Relaxed structures: Hf2Ge

In Hf2Ge, every Ge atom was replaced by Si or Ni. Each began in the structure of Hf2Ge, and the atoms and the lattice relaxed within its symmetry.

Hf2Si (I4/mcm), held on the lattice of Hf2Ge, relaxed in PBEsol (our DFT code):
{"group": "I4/mcm", "cell": {"a": 6.555, "c": 5.245}, "sites": [["Hf", "8h", 0.157, 0.343, 0], ["Si", "4a", 0, 0, 0.25]]}

Hf2Si (I4/mcm), held on the lattice of Hf2Ge, relaxed in LDA (GPAW):
{"group": "I4/mcm", "cell": {"a": 6.493, "c": 5.214}, "sites": [["Hf", "8h", 0.1571, 0.3429, 0], ["Si", "4a", 0, 0, 0.25]]}

Hf2Si (I4/mcm), held on the lattice of Hf2Ge, relaxed in r2SCAN (our DFT code):
{"group": "I4/mcm", "cell": {"a": 6.608, "c": 5.275}, "sites": [["Hf", "8h", 0.1568, 0.3432, 0], ["Si", "4a", 0, 0, 0.25]]}
